Relaxed structures: SnAs

The outermost plane of Sn on both faces of a (110) film of SnAs was replaced by Al, Si or Ge. The film has 12 atoms in its cell. They relaxed, at the in-plane lattice that an earlier step gave it.

A (110) film of SnAs, about 12 Å thick, relaxed in PBEsol (GPAW):
12
Lattice="4.0417 0 0 0 5.7158 0 0 0 23.1029" pbc="T T F"
As 2.021 2.858 6.519
Sn 2.021 0 6.664
Sn 0 2.858 8.351
As 0 0 8.505
Sn 2.021 0 10.628
As 2.021 2.858 10.569
As 0 0 12.534
Sn 0 2.858 12.475
As 2.021 2.858 14.598
Sn 2.021 0 14.752
Sn 0 2.858 16.439
As 0 0 16.584

A (110) film of SnAs, about 12 Å thick, with Al for the outermost Sn, relaxed in PBEsol (GPAW):
12
Lattice="4.0417 0 0 0 5.7158 0 0 0 23.0822" pbc="T T F"
As 2.021 2.858 6.537
Al 2.021 0 6.96
Sn 0 2.858 8.316
As 0 0 8.426
As 2.021 2.858 10.532
Sn 2.021 0 10.651
Sn 0 2.858 12.432
As 0 0 12.55
As 2.021 2.858 14.656
Sn 2.021 0 14.767
Al 0 2.858 16.122
As 0 0 16.545

A (110) film of SnAs, about 12 Å thick, with Si for the outermost Sn, relaxed in PBEsol (GPAW):
12
Lattice="4.0417 0 0 0 5.7158 0 0 0 23.0822" pbc="T T F"
As 2.021 2.858 6.547
Si 2.021 0 6.89
Sn 0 2.858 8.331
As 0 0 8.369
Sn 2.021 0 10.625
As 2.021 2.858 10.563
As 0 0 12.519
Sn 0 2.858 12.457
As 2.021 2.858 14.713
Sn 2.021 0 14.752
Si 0 2.858 16.192
As 0 0 16.535

A (110) film of SnAs, about 12 Å thick, with Ge for the outermost Sn, relaxed in PBEsol (GPAW):
12
Lattice="4.0417 0 0 0 5.7158 0 0 0 23.0822" pbc="T T F"
As 2.021 2.858 6.556
Ge 2.021 0 6.815
Sn 0 2.858 8.34
As 0 0 8.423
Sn 2.021 0 10.605
As 2.021 2.858 10.572
As 0 0 12.51
Sn 0 2.858 12.478
Sn 2.021 0 14.743
As 2.021 2.858 14.659
Ge 0 2.858 16.267
As 0 0 16.526
